Relaxed structures: InAlSe3

In InAlSe3, every Se atom was replaced by S or Te. Each began in the structure of InAlSe3, and the atoms and the lattice relaxed within its symmetry.

InAlSe3 (P63/mmc), unstable to distortion according to a learned potential, relaxed in LDA (VASP):
{"group": "P6_3/mmc", "cell": {"a": 4.129, "c": 15.939}, "sites": [["Al", "2c", "1/3", "2/3", 0.25], ["In", "2a", 0, 0, 0], ["Se", "2b", 0, 0, 0.25], ["Se", "4f", "1/3", "2/3", 0.089]]}

InAlS3 (P63/mmc), relaxed in LDA (VASP):
{"group": "P6_3/mmc", "cell": {"a": 3.909, "c": 15.117}, "sites": [["Al", "2c", "1/3", "2/3", 0.25], ["In", "2a", 0, 0, 0], ["S", "2b", 0, 0, 0.25], ["S", "4f", "1/3", "2/3", 0.0895]]}

InAlTe3 (P63/mmc), unstable to distortion according to a learned potential, relaxed in LDA (VASP):
{"group": "P6_3/mmc", "cell": {"a": 4.499, "c": 17.298}, "sites": [["Al", "2c", "1/3", "2/3", 0.25], ["In", "2a", 0, 0, 0], ["Te", "2b", 0, 0, 0.25], ["Te", "4f", "1/3", "2/3", 0.0886]]}

InAlS3 (P63/mmc), held on the lattice of InAlSe3, relaxed in LDA (VASP):
{"group": "P6_3/mmc", "cell": {"a": 4.129, "c": 15.939}, "sites": [["Al", "2c", "1/3", "2/3", 0.25], ["In", "2a", 0, 0, 0], ["S", "2b", 0, 0, 0.25], ["S", "4f", "1/3", "2/3", 0.0877]]}
